Relaxed structures: MoTe2

A uniaxial stress strained MoTe2 along [11-20]. Positive strain is tensile. The atoms and the rest of the lattice relaxed, so that the only stress is the imposed one.

MoTe2 (P63/mmc), relaxed in LDA (SIESTA):
{"group": "P6_3/mmc", "cell": {"a": 3.505, "c": 13.767}, "sites": [["Mo", "2c", "1/3", "2/3", 0.25], ["Te", "4f", "1/3", "2/3", 0.6182]]}

MoTe2 (P63/mmc), +0.5% uniaxial strain along [11-20], relaxed in r2SCAN+rVV10 (VASP):
{"group": "Cmcm", "cell": {"a": 3.564, "b": 6.134, "c": 14.19}, "sites": [["Mo", "4c", 0, 0.3337, 0.75], ["Te", "8f", 0, 0.3325, 0.1235]]}

MoTe2 (P63/mmc), +0.5% uniaxial strain along [11-20], relaxed in rev-vdW-DF2 (Quantum ESPRESSO):
{"group": "Cmcm", "cell": {"a": 3.567, "b": 6.139, "c": 14.076}, "sites": [["Mo", "4c", 0, 0.3334, 0.75], ["Te", "8f", 0, 0.3328, 0.1211]]}

MoTe2 (P63/mmc), +0.5% uniaxial strain along [11-20], relaxed in LDA (SIESTA):
{"group": "Cmcm", "cell": {"a": 3.522, "b": 6.064, "c": 13.754}, "sites": [["Mo", "4c", 0, 0.3334, 0.75], ["Te", "8f", 0, 0.3327, 0.1182]]}

MoTe2 (P63/mmc), +1% uniaxial strain along [11-20], relaxed in LDA (SIESTA):
{"group": "Cmcm", "cell": {"a": 3.54, "b": 6.057, "c": 13.74}, "sites": [["Mo", "4c", 0, 0.3335, 0.75], ["Te", "8f", 0, 0.3321, 0.1183]]}

MoTe2 (P63/mmc), +1.5% uniaxial strain along [11-20], relaxed in r2SCAN+rVV10 (VASP):
{"group": "Cmcm", "cell": {"a": 3.599, "b": 6.119, "c": 14.161}, "sites": [["Mo", "4c", 0, 0.3335, 0.75], ["Te", "8f", 0, 0.3318, 0.1236]]}

MoTe2 (P63/mmc), +1.5% uniaxial strain along [11-20], relaxed in rev-vdW-DF2 (Quantum ESPRESSO):
{"group": "Cmcm", "cell": {"a": 3.602, "b": 6.124, "c": 14.063}, "sites": [["Mo", "4c", 0, 0.3335, 0.75], ["Te", "8f", 0, 0.3316, 0.1213]]}

MoTe2 (P63/mmc), +1.5% uniaxial strain along [11-20], relaxed in LDA (SIESTA):
{"group": "Cmcm", "cell": {"a": 3.557, "b": 6.049, "c": 13.725}, "sites": [["Mo", "4c", 0, 0.3334, 0.75], ["Te", "8f", 0, 0.3317, 0.1183]]}

MoTe2 (P63/mmc), +1.5% uniaxial strain along [11-20], other dimensions held, relaxed in r2SCAN+rVV10 (VASP):
{"group": "Cmcm", "cell": {"a": 3.599, "b": 6.142, "c": 14.206}, "sites": [["Mo", "4c", 0, 0.3337, 0.75], ["Te", "8f", 0, 0.3319, 0.1241]]}

MoTe2 (P63/mmc), +1.5% uniaxial strain along [11-20], other dimensions held, relaxed in rev-vdW-DF2 (Quantum ESPRESSO):
{"group": "Cmcm", "cell": {"a": 3.602, "b": 6.147, "c": 14.103}, "sites": [["Mo", "4c", 0, 0.3333, 0.75], ["Te", "8f", 0, 0.3322, 0.1218]]}

MoTe2 (P63/mmc), +1.5% uniaxial strain along [11-20], other dimensions held, relaxed in LDA (SIESTA):
{"group": "Cmcm", "cell": {"a": 3.557, "b": 6.07, "c": 13.765}, "sites": [["Mo", "4c", 0, 0.3332, 0.75], ["Te", "8f", 0, 0.3322, 0.1188]]}
